Relaxed structures: Fe5Ga

Films of Fe5Ga with (100) faces were cut to different thicknesses. Each has the bulk's composition, and bare surfaces. Indices refer to the conventional cell of the ordered crystal (Cmmm). On the cubic axes of the simpler crystal in which Fe and Ga aren't told apart, (100) is of the type {110}. The in-plane lattice was held at the bulk's, and all atoms relaxed.

The (100) surface of Fe5Ga (Cmmm), 3.9 Å film, spin-polarized, relaxed in r2SCAN:
12
Lattice="3.0542 0 0 0 11.9193 0 0 0 14.957" pbc="T T F"
Fe 3.054 5.96 6.282
Ga 1.527 0 6.502
Fe 3.054 2.062 6.503
Fe 3.054 9.858 6.503
Fe 1.527 4.033 6.629
Fe 1.527 7.887 6.629
Fe 1.527 1.927 8.328
Fe 1.527 9.992 8.328
Fe 3.054 3.898 8.454
Ga 1.527 5.96 8.455
Fe 3.054 8.021 8.454
Fe 3.054 0 8.675

The (100) surface of Fe5Ga (Cmmm), 3.9 Å film, spin-polarized, relaxed in PBEsol:
12
Lattice="2.9578 0 0 0 11.7149 0 0 0 14.957" pbc="T T F"
Ga 1.479 0 6.182
Fe 1.479 3.951 6.524
Fe 1.479 7.764 6.524
Fe 2.957 1.986 6.596
Fe 2.957 9.729 6.596
Fe 2.957 5.857 6.696
Fe 2.957 0 8.261
Fe 1.479 1.906 8.433
Fe 2.957 3.871 8.361
Fe 2.957 7.844 8.361
Fe 1.479 9.809 8.433
Ga 1.479 5.857 8.775

The (100) surface of Fe5Ga (Cmmm), 5.9 Å film, spin-polarized, relaxed in r2SCAN:
18
Lattice="3.0542 0 0 0 11.9193 0 0 0 16.914" pbc="T T F"
Ga 1.527 0 6.377
Fe 3.054 5.96 6.39
Fe 3.054 2.025 6.526
Fe 1.527 3.981 6.53
Fe 1.527 7.938 6.53
Fe 3.054 9.894 6.526
Fe 3.054 0 8.457
Fe 1.527 1.949 8.457
Fe 3.054 3.946 8.457
Ga 1.527 5.96 8.457
Fe 3.054 7.973 8.457
Fe 1.527 9.971 8.457
Fe 3.054 2.025 10.388
Fe 1.527 3.981 10.384
Fe 1.527 7.938 10.384
Fe 3.054 9.894 10.388
Ga 1.527 0 10.537
Fe 3.054 5.96 10.524

The (100) surface of Fe5Ga (Cmmm), 5.9 Å film, spin-polarized, relaxed in PBEsol:
18
Lattice="2.9578 0 0 0 11.7149 0 0 0 16.914" pbc="T T F"
Ga 1.478 0 6.388
Fe 2.957 5.857 6.449
Fe 2.957 2.014 6.549
Fe 1.478 3.934 6.544
Fe 1.478 7.78 6.544
Fe 2.957 9.701 6.549
Fe 2.957 0 8.457
Fe 1.478 1.917 8.457
Fe 2.957 3.864 8.457
Ga 1.478 5.857 8.457
Fe 2.957 7.851 8.457
Fe 1.478 9.798 8.457
Fe 2.957 2.014 10.365
Fe 1.478 3.934 10.37
Fe 1.478 7.78 10.37
Fe 2.957 9.701 10.365
Ga 1.478 0 10.526
Fe 2.957 5.857 10.465

The (100) surface of Fe5Ga (Cmmm), 7.8 Å film, spin-polarized, relaxed in r2SCAN:
24
Lattice="3.0542 0 0 0 11.9193 0 0 0 18.871" pbc="T T F"
Fe 3.054 5.96 6.333
Ga 1.526 0 6.368
Fe 3.054 2.035 6.509
Fe 1.526 3.987 6.538
Fe 1.526 7.932 6.538
Fe 3.054 9.884 6.509
Fe 1.526 1.946 8.433
Ga 1.526 5.96 8.41
Fe 1.526 9.973 8.433
Fe 3.054 0 8.452
Fe 3.054 3.933 8.451
Fe 3.054 7.987 8.451
Fe 3.054 2.027 10.42
Fe 1.526 4.013 10.438
Fe 3.054 5.96 10.419
Fe 1.526 7.906 10.438
Fe 3.054 9.892 10.42
Ga 1.526 0 10.461
Fe 1.526 1.973 12.333
Fe 1.526 9.947 12.333
Fe 3.054 3.924 12.362
Fe 3.054 7.995 12.362
Fe 3.054 0 12.538
Ga 1.526 5.96 12.503

The (100) surface of Fe5Ga (Cmmm), 7.8 Å film, spin-polarized, relaxed in PBEsol:
24
Lattice="2.9578 0 0 0 11.7149 0 0 0 18.871" pbc="T T F"
Ga 1.478 0 6.394
Fe 2.957 5.857 6.379
Fe 2.957 2.014 6.543
Fe 2.957 9.701 6.543
Fe 1.478 3.926 6.569
Fe 1.478 7.789 6.569
Fe 1.478 1.921 8.445
Ga 1.478 5.857 8.409
Fe 1.478 9.794 8.445
Fe 2.957 0 8.464
Fe 2.957 3.861 8.464
Fe 2.957 7.854 8.464
Fe 2.957 1.997 10.407
Fe 1.478 3.937 10.426
Fe 2.957 5.857 10.407
Fe 1.478 7.778 10.426
Fe 2.957 9.718 10.407
Ga 1.478 0 10.462
Fe 1.478 1.931 12.302
Fe 2.957 3.844 12.328
Fe 2.957 7.871 12.328
Fe 1.478 9.784 12.302
Fe 2.957 0 12.492
Ga 1.478 5.857 12.477
